Computed properties of ScAs3Se4Te2 (Cm)

ScAs3Se4Te2 was built from ScSb3Se4Te2 (Cm; itself made from Sb2Se2Te by substitution) by replacing Sb by As.

How was it computed?
The geometry is from r2SCAN+D3(BJ) (our DFT code, 500 eV cutoff) under symmetry constraints. Single-point runs followed with the hybrid HSE06+D3(BJ) (VASP). Values from rVV10 (our DFT code) follow a separate relaxation.

Computing times, on virtual CPUs of a shared AMD EPYC server
Method | k-points | One run
r2SCAN+D3(BJ) (our DFT code) | 6×4×6 | 2.4 min on 1 CPU
rVV10 (our DFT code) | 6×4×6 | 2 min on 1 CPU
r2SCAN (VASP) | 6×4×6 | not given
mTASK (VASP) | 6×4×6 | not given
HSEsol+SOC (our DFT code) | 4×2×4 | 5.9 min on 8 CPUs
HSE06+D3(BJ) (VASP) | 4×2×4 | not given
One run is the wall time to compute the 10-atom cell from scratch, at fixed geometry with those k-points, plus any analysis of its bands, orbitals and charges, which differs between methods.

Spin-orbit coupling is left out of the properties listed below, though the crystal holds Te.

Where are the atoms?
The crystal is monoclinic (Cm). Its primitive cell in JSON:
{"lattice_angstrom": [[0.0, 3.8389, 0.0], [-0.8299, 0.0, 6.8472], [9.9279, -1.9195, -0.0135]], "species": ["Sc", "Se", "Se", "Se", "Se", "As", "As", "As", "Te", "Te"], "fractional": [[0.0836, 0.7115, 0.1673], [0.0058, 0.9892, 0.0117], [0.336, 0.1228, 0.6719], [0.5068, 0.5194, 0.0137], [0.8466, 0.6066, 0.6933], [0.8981, 0.3001, 0.7963], [0.6148, 0.194, 0.2295], [0.4309, 0.7823, 0.8618], [0.1822, 0.4113, 0.3643], [0.6824, 0.8917, 0.3648]]}

What does the calculation predict?
Method | Band gap (eV) | Formation energy (eV/atom) | Volume per atom (Å³) | Harmonic-mean electron mass (m_e)
r2SCAN+D3(BJ) | 0.57 | −0.477 | 26.09 | 0.311
HSE06+D3(BJ) | 0.94 | n/a | n/a | n/a
rVV10 | 0.28 | −0.414 | 26.86 | n/a

In r2SCAN+D3(BJ) the gap is direct; the valence edge is mainly Te p.

What is known of its stability?
At 0 K, r2SCAN+D3(BJ) finds no imaginary vibration at the zone centre.